Relaxed structures: HgZn2Sn3P6

Biaxial strain was applied to HgZn2Sn3P6 in the (110) plane. Positive strain is tensile. The atoms and the rest of the lattice relaxed, so that the only stress is the imposed one.

HgZn2Sn3P6 (P-4m2), -2% biaxial strain in the (110) plane, relaxed in PBE (VASP):
{"group": "C222", "cell": {"a": 5.662, "b": 5.893, "c": 17.066}, "sites": [["Hg", "2a", 0, 0, 0], ["P", "4k", 0.25, 0.25, 0.2661], ["P", "4k", 0.25, 0.25, 0.589], ["P", "4k", 0.25, 0.25, 0.9114], ["Sn", "2c", 0, 0.5, 0.5], ["Sn", "4j", 0, 0.5, 0.177], ["Zn", "4i", 0, 0, 0.3386]]}

HgZn2Sn3P6 (P-4m2), -1% biaxial strain in the (110) plane, relaxed in PBE (VASP):
{"group": "C222", "cell": {"a": 5.72, "b": 5.836, "c": 17.24}, "sites": [["Hg", "2a", 0, 0, 0], ["P", "4k", 0.25, 0.25, 0.2658], ["P", "4k", 0.25, 0.25, 0.5888], ["P", "4k", 0.25, 0.25, 0.9112], ["Sn", "2c", 0, 0.5, 0.5], ["Sn", "4j", 0, 0.5, 0.177], ["Zn", "4i", 0, 0, 0.3385]]}

HgZn2Sn3P6 (P-4m2), +1% biaxial strain in the (110) plane, relaxed in PBE (VASP):
{"group": "C222", "cell": {"a": 5.718, "b": 5.835, "c": 17.589}, "sites": [["Hg", "2a", 0, 0, 0], ["P", "4k", 0.25, 0.25, 0.0892], ["P", "4k", 0.25, 0.25, 0.4117], ["P", "4k", 0.25, 0.25, 0.7347], ["Sn", "2c", 0, 0.5, 0.5], ["Sn", "4j", 0, 0.5, 0.1769], ["Zn", "4i", 0, 0, 0.3386]]}

HgZn2Sn3P6 (P-4m2), +2% biaxial strain in the (110) plane, relaxed in PBE (VASP):
{"group": "C222", "cell": {"a": 5.659, "b": 5.893, "c": 17.763}, "sites": [["Hg", "2a", 0, 0, 0], ["P", "4k", 0.25, 0.25, 0.0894], ["P", "4k", 0.25, 0.25, 0.412], ["P", "4k", 0.25, 0.25, 0.7349], ["Sn", "2c", 0, 0.5, 0.5], ["Sn", "4j", 0, 0.5, 0.1769], ["Zn", "4i", 0, 0, 0.3386]]}

HgZn2Sn3P6 (P-4m2), +2% biaxial strain in the (110) plane, other dimensions held, relaxed in PBE (VASP):
{"group": "C222", "cell": {"a": 5.778, "b": 5.893, "c": 17.763}, "sites": [["Hg", "2a", 0, 0, 0], ["P", "4k", 0.25, 0.25, 0.0893], ["P", "4k", 0.25, 0.25, 0.412], ["P", "4k", 0.25, 0.25, 0.735], ["Sn", "2c", 0, 0.5, 0.5], ["Sn", "4j", 0, 0.5, 0.1769], ["Zn", "4i", 0, 0, 0.3386]]}
